Relaxed structures: LaScGa2

In LaScGa2, a fraction x of the Sc atoms was replaced by Hf. Every composition used one cell of 12 atoms with 3 of these sites, and the atoms and the lattice relaxed.

LaScGa2 (Cmmm), relaxed in r2SCAN (our DFT code):
{"group": "Cmmm", "cell": {"a": 5.021, "b": 5.024, "c": 7.118}, "sites": [["Ga", "4l", 0, 0.5, 0.295], ["La", "2a", 0, 0, 0], ["Sc", "2d", 0, 0, 0.5]]}

LaScGa2 (started in Cmmm), relaxed in PBEsol (our DFT code) (doubtful: it relaxed to a cell whose proportions differ from the given one's by over 8%):
{"group": "P4/mmm", "cell": {"a": 3.498, "c": 7.068}, "sites": [["Ga", "2h", 0.5, 0.5, 0.2922], ["La", "1a", 0, 0, 0], ["Sc", "1b", 0, 0, 0.5]]}

LaScGa2 (Cmmm), relaxed in vdW-DF2 (VASP):
{"group": "Cmmm", "cell": {"a": 5.164, "b": 5.169, "c": 7.322}, "sites": [["Ga", "4l", 0, 0.5, 0.2923], ["La", "2a", 0, 0, 0], ["Sc", "2d", 0, 0, 0.5]]}

LaScGa2 (Cmmm), relaxed in HISS (our DFT code):
{"group": "Cmmm", "cell": {"a": 5.026, "b": 5.028, "c": 7.121}, "sites": [["Ga", "4l", 0, 0.5, 0.2944], ["La", "2a", 0, 0, 0], ["Sc", "2d", 0, 0, 0.5]]}

LaScGa2 (Cmmm), relaxed in HSE06 (our DFT code):
{"group": "Cmmm", "cell": {"a": 5.027, "b": 5.028, "c": 7.14}, "sites": [["Ga", "4l", 0, 0.5, 0.2928], ["La", "2a", 0, 0, 0], ["Sc", "2d", 0, 0, 0.5]]}

La3HfSc2Ga6 (Cmmm), relaxed in PBEsol (our DFT code) (doubtful: it relaxed to a cell whose proportions differ from the given one's by over 8%):
{"group": "Cmmm", "cell": {"a": 4.956, "b": 14.815, "c": 7.019}, "sites": [["Ga", "4l", 0, 0.5, 0.2933], ["Ga", "8n", 0, 0.1662, 0.2923], ["Hf", "2d", 0, 0, 0.5], ["La", "2a", 0, 0, 0], ["La", "4i", 0, 0.3324, 0], ["Sc", "4j", 0, 0.3332, 0.5]]}

La3HfSc2Ga6 (Cmmm), relaxed in vdW-DF2 (VASP):
{"group": "Cmmm", "cell": {"a": 5.175, "b": 15.458, "c": 7.28}, "sites": [["Ga", "4l", 0, 0.5, 0.2928], ["Ga", "8n", 0, 0.1662, 0.2926], ["Hf", "2d", 0, 0, 0.5], ["La", "2a", 0, 0, 0], ["La", "4i", 0, 0.3323, 0], ["Sc", "4j", 0, 0.3332, 0.5]]}

La3HfSc2Ga6 (Cmmm), relaxed in HISS (our DFT code):
{"group": "Cmmm", "cell": {"a": 5.033, "b": 15.028, "c": 7.085}, "sites": [["Ga", "4l", 0, 0.5, 0.2969], ["Ga", "8n", 0, 0.1659, 0.2947], ["Hf", "2d", 0, 0, 0.5], ["La", "2a", 0, 0, 0], ["La", "4i", 0, 0.3323, 0], ["Sc", "4j", 0, 0.3329, 0.5]]}

La3HfSc2Ga6 (Cmmm), relaxed in HSE06 (our DFT code):
{"group": "Cmmm", "cell": {"a": 5.036, "b": 15.032, "c": 7.102}, "sites": [["Ga", "4l", 0, 0.5, 0.2951], ["Ga", "8n", 0, 0.166, 0.293], ["Hf", "2d", 0, 0, 0.5], ["La", "2a", 0, 0, 0], ["La", "4i", 0, 0.3323, 0], ["Sc", "4j", 0, 0.333, 0.5]]}

La3Hf2ScGa6 (Cmmm), unstable to distortion according to a learned potential, relaxed in PBEsol (our DFT code) (doubtful: it relaxed to a cell whose proportions differ from the given one's by over 8%):
{"group": "Cmmm", "cell": {"a": 4.989, "b": 14.904, "c": 6.909}, "sites": [["Ga", "4l", 0, 0.5, 0.2941], ["Ga", "8n", 0, 0.1668, 0.2951], ["Hf", "4j", 0, 0.3333, 0.5], ["La", "2a", 0, 0, 0], ["La", "4i", 0, 0.3339, 0], ["Sc", "2d", 0, 0, 0.5]]}

La3Hf2ScGa6 (Cmmm), unstable to distortion according to a learned potential, relaxed in vdW-DF2 (VASP):
{"group": "Cmmm", "cell": {"a": 5.197, "b": 15.492, "c": 7.198}, "sites": [["Ga", "4k", 0, 0, 0.2937], ["Ga", "8n", 0, 0.3332, 0.2941], ["Hf", "4j", 0, 0.1668, 0.5], ["La", "2b", 0, 0.5, 0], ["La", "4i", 0, 0.166, 0], ["Sc", "2c", 0, 0.5, 0.5]]}

La3Hf2ScGa6 (Cmmm), unstable to distortion according to a learned potential, relaxed in HISS (our DFT code):
{"group": "Cmmm", "cell": {"a": 5.089, "b": 15.064, "c": 6.969}, "sites": [["Ga", "4l", 0, 0.5, 0.2959], ["Ga", "8n", 0, 0.1674, 0.3004], ["Hf", "4j", 0, 0.3342, 0.5], ["La", "2a", 0, 0, 0], ["La", "4i", 0, 0.3339, 0], ["Sc", "2d", 0, 0, 0.5]]}

LaHfGa2 (Cmmm), relaxed in r2SCAN (our DFT code):
{"group": "Cmmm", "cell": {"a": 5.082, "b": 5.09, "c": 6.826}, "sites": [["Ga", "4l", 0, 0.5, 0.3022], ["Hf", "2d", 0, 0, 0.5], ["La", "2a", 0, 0, 0]]}

LaHfGa2 (Cmmm), relaxed in PBEsol (our DFT code) (doubtful: it relaxed to a cell whose proportions differ from the given one's by over 8%):
{"group": "Cmmm", "cell": {"a": 5.026, "b": 5.03, "c": 6.755}, "sites": [["Ga", "4l", 0, 0.5, 0.2986], ["Hf", "2d", 0, 0, 0.5], ["La", "2a", 0, 0, 0]]}

LaHfGa2 (Cmmm), relaxed in vdW-DF2 (VASP):
{"group": "Cmmm", "cell": {"a": 5.22, "b": 5.226, "c": 7.055}, "sites": [["Ga", "4l", 0, 0.5, 0.2973], ["Hf", "2d", 0, 0, 0.5], ["La", "2a", 0, 0, 0]]}

LaHfGa2 (Cmmm), relaxed in HISS (our DFT code):
{"group": "Cmmm", "cell": {"a": 5.097, "b": 5.103, "c": 6.821}, "sites": [["Ga", "4l", 0, 0.5, 0.3031], ["Hf", "2d", 0, 0, 0.5], ["La", "2a", 0, 0, 0]]}
